Relaxed structures: HfGeZrTiO8

The amount of N in HfGeZrTiO8 was varied, by putting it in place of one O atom (next to 1 Hf and 2 Ti) in cells of 24 and 12 atoms. In each cell the atoms and the lattice relaxed.

N substituting for O (next to 1 Hf and 2 Ti) in HfGeZrTiO8 (Pm), 6.25% N, spin-polarized, relaxed in PBEsol (GPAW):
24
Lattice="0.0009 3.0994 4.6819 -0.0009 3.0994 -4.6819 -9.3904 3.0994 0.0405" pbc="T T T"
O -3.688 4.649 -3.681
O -1.538 3.09 -3.16
Hf -6.977 4.649 -2.389
Ge -2.412 4.649 -2.323
O -3.29 3.123 -1.424
O -7.936 6.172 -1.388
O -3.29 6.175 -1.424
O -1.117 1.55 -0.979
O -1.081 4.649 -0.995
N -5.44 4.649 -0.855
Ti -4.562 3.096 0.037
Zr -0.115 3.091 -0.01
Ti -4.562 6.202 0.037
Zr -0.115 6.207 -0.01
O -8.539 7.748 0.915
O -8.546 4.649 0.972
O -3.7 4.649 1.001
O -6.046 3.133 1.342
O -6.046 6.165 1.342
O -1.537 3.109 1.522
Ge -2.417 4.649 2.347
Hf -6.954 4.649 2.411
O -7.936 6.226 3.294
O -5.453 4.649 3.864

N substituting for O (next to 1 Hf and 2 Ti) in HfGeZrTiO8 (Pm), 12.5% N, spin-polarized, relaxed in PBEsol (GPAW):
12
Lattice="0 -3.1087 0 0.0162 0 4.692 -9.4193 0 0.01" pbc="T T T"
Ti -4.549 0 0.044
O -8.576 -1.554 0.899
O -3.693 -1.554 1.034
O -6.083 0 1.291
O -1.527 0 1.53
Hf -6.996 -1.554 2.313
Ge -2.403 -1.554 2.359
O -7.965 0 3.253
O -3.277 0 3.275
O -1.093 -1.554 3.704
N -5.441 -1.554 3.83
Zr -0.104 0 4.677
